Relaxed structures: S

Hydrostatic pressure was applied to S. The atoms and the lattice relaxed at each pressure.

S (I4/mmm), unstable to distortion according to a learned potential, relaxed in optB88-vdW (VASP):
{"group": "I4/mmm", "cell": {"a": 3.075, "c": 9.525}, "sites": [["S", "4e", 0, 0, 0.4006]]}

S (I4/mmm), unstable to distortion according to a learned potential, relaxed in optPBE-vdW (VASP):
{"group": "I4/mmm", "cell": {"a": 3.106, "c": 9.782}, "sites": [["S", "4e", 0, 0, 0.4031]]}

S (I4/mmm), unstable to distortion according to a learned potential, relaxed in r2SCAN+rVV10 (our DFT code):
{"group": "I4/mmm", "cell": {"a": 3.047, "c": 9.473}, "sites": [["S", "4e", 0, 0, 0.4007]]}

S (I4/mmm), at 1 GPa, relaxed in r2SCAN+D3(BJ) (our DFT code):
{"group": "I4/mmm", "cell": {"a": 3.022, "c": 9.314}, "sites": [["S", "4e", 0, 0, 0.3992]]}

S (I4/mmm), at 1 GPa, relaxed in rVV10 (our DFT code):
{"group": "I4/mmm", "cell": {"a": 3.073, "c": 9.348}, "sites": [["S", "4e", 0, 0, 0.3982]]}

S (I4/mmm), at 1 GPa, relaxed in optB88-vdW (VASP):
{"group": "I4/mmm", "cell": {"a": 3.049, "c": 9.343}, "sites": [["S", "4e", 0, 0, 0.3987]]}

S (I4/mmm), at 1 GPa, relaxed in optPBE-vdW (VASP):
{"group": "I4/mmm", "cell": {"a": 3.076, "c": 9.529}, "sites": [["S", "4e", 0, 0, 0.4006]]}

S (I4/mmm), at 1 GPa, relaxed in r2SCAN+rVV10 (our DFT code):
{"group": "I4/mmm", "cell": {"a": 3.023, "c": 9.306}, "sites": [["S", "4e", 0, 0, 0.3991]]}

S (I4/mmm), at 1 GPa, relaxed in HSE06+D3(BJ) (our DFT code):
{"group": "I4/mmm", "cell": {"a": 2.955, "c": 9.33}, "sites": [["S", "4e", 0, 0, 0.4001]]}

S (I4/mmm), at 1 GPa, relaxed in LDA (CP2K):
{"group": "I4/mmm", "cell": {"a": 2.96, "c": 9.002}, "sites": [["S", "4e", 0, 0, 0.3954]]}

S (I4/mmm), at 2 GPa, relaxed in r2SCAN+D3(BJ) (our DFT code):
{"group": "I4/mmm", "cell": {"a": 2.999, "c": 9.186}, "sites": [["S", "4e", 0, 0, 0.3979]]}

S (I4/mmm), at 2 GPa, relaxed in rVV10 (our DFT code):
{"group": "I4/mmm", "cell": {"a": 3.05, "c": 9.224}, "sites": [["S", "4e", 0, 0, 0.397]]}

S (I4/mmm), at 2 GPa, relaxed in optB88-vdW (VASP):
{"group": "I4/mmm", "cell": {"a": 3.026, "c": 9.211}, "sites": [["S", "4e", 0, 0, 0.3974]]}

S (I4/mmm), at 2 GPa, relaxed in optPBE-vdW (VASP):
{"group": "I4/mmm", "cell": {"a": 3.05, "c": 9.361}, "sites": [["S", "4e", 0, 0, 0.3989]]}

S (I4/mmm), at 2 GPa, relaxed in r2SCAN+rVV10 (our DFT code):
{"group": "I4/mmm", "cell": {"a": 3.002, "c": 9.183}, "sites": [["S", "4e", 0, 0, 0.3978]]}

S (I4/mmm), at 2 GPa, relaxed in HSE06+D3(BJ) (our DFT code):
{"group": "I4/mmm", "cell": {"a": 2.935, "c": 9.192}, "sites": [["S", "4e", 0, 0, 0.3987]]}

S (I4/mmm), at 2 GPa, relaxed in LDA (CP2K):
{"group": "I4/mmm", "cell": {"a": 2.942, "c": 8.905}, "sites": [["S", "4e", 0, 0, 0.3943]]}

S (I4/mmm), at 3 GPa, relaxed in r2SCAN+D3(BJ) (our DFT code):
{"group": "I4/mmm", "cell": {"a": 2.979, "c": 9.083}, "sites": [["S", "4e", 0, 0, 0.3969]]}

S (I4/mmm), at 3 GPa, relaxed in rVV10 (our DFT code):
{"group": "I4/mmm", "cell": {"a": 3.029, "c": 9.125}, "sites": [["S", "4e", 0, 0, 0.396]]}

S (I4/mmm), at 3 GPa, relaxed in optB88-vdW (VASP):
{"group": "I4/mmm", "cell": {"a": 3.005, "c": 9.106}, "sites": [["S", "4e", 0, 0, 0.3963]]}

S (I4/mmm), at 3 GPa, relaxed in optPBE-vdW (VASP):
{"group": "I4/mmm", "cell": {"a": 3.027, "c": 9.231}, "sites": [["S", "4e", 0, 0, 0.3976]]}

S (I4/mmm), at 3 GPa, relaxed in r2SCAN+rVV10 (our DFT code):
{"group": "I4/mmm", "cell": {"a": 2.982, "c": 9.084}, "sites": [["S", "4e", 0, 0, 0.3968]]}

S (I4/mmm), at 3 GPa, relaxed in HSE06+D3(BJ) (our DFT code):
{"group": "I4/mmm", "cell": {"a": 2.918, "c": 9.077}, "sites": [["S", "4e", 0, 0, 0.3975]]}

S (I4/mmm), at 3 GPa, relaxed in LDA (CP2K):
{"group": "I4/mmm", "cell": {"a": 2.924, "c": 8.824}, "sites": [["S", "4e", 0, 0, 0.3934]]}
